Crystal record: BeHg4S5 (P3m1)

This crystal was derived from MgHg4S5 (P3m1) by rearranging the Mg and Hg atoms into a pattern of space group P3m1, then replacing Mg by Be.

r2SCAN: meta-GGA DFT (VASP), gave the structure
HSE06: hybrid DFT (VASP), at the r2SCAN geometry
PBEsol: plane-wave DFT (Quantum ESPRESSO), relaxed for itself

Computing times, on virtual CPUs of a shared Intel Xeon server
Method | k-points | One run
r2SCAN (VASP) | 9×9×1 | not given
r2SCAN (GPAW) | 9×9×1 | 34 min on 8 CPUs
PBEsol (Quantum ESPRESSO) | 9×9×1 | not given
HSE06 (VASP) | 8×8×1 | not given
One run is the wall time to compute the 20-atom cell from scratch, at fixed geometry with those k-points, plus any analysis of its bands, orbitals and charges, which differs between methods. HSE06 (VASP) takes its exact exchange from every second k-point along each axis.

A machine-learned potential finds that this structure, once disturbed, distorts and gains at least 45 meV per atom. Spin-orbit coupling is left out of the properties listed below, though the crystal holds Hg. The formation energy's elemental references include the S8 molecule.

Property | r2SCAN | HSE06 | PBEsol
Band gap (eV) | 0.08 | 0.67 | 0.00
Formation energy (eV/atom) | −0.296 | n/a | −0.266
Volume per atom (Å³) | 23.71 | n/a | 23.10

The r2SCAN gap is so narrow that the bands may be crossed or inverted. In GPAW, r2SCAN gives a band gap of 0.17 eV and a formation energy of −0.348 eV/atom.

At 0 K, the machine-learned potential PET-OMAD-S finds no imaginary vibration in a supercell of 80 atoms.

The crystal is trigonal (P3m1). Its primitive cell in extended XYZ format, in Å:
20
Lattice="3.4773 2.0076 0 -3.4773 2.0076 0 0 0 33.968" pbc="T T T"
Be 0 0 0.281
Be -1.159 2.008 2.945
Hg 0 0 6.069
Hg 0 0 13.233
Hg 0 0 20.388
Hg 0 0 27.543
Hg -1.159 2.008 9.656
Hg -1.159 2.008 16.811
Hg -1.159 2.008 23.966
Hg -1.159 2.008 31.117
S 0 0 3.554
S 0 0 10.732
S 0 0 17.886
S 0 0 25.042
S 0 0 32.192
S -1.159 2.008 0.885
S -1.159 2.008 7.155
S -1.159 2.008 14.309
S -1.159 2.008 21.464
S -1.159 2.008 28.619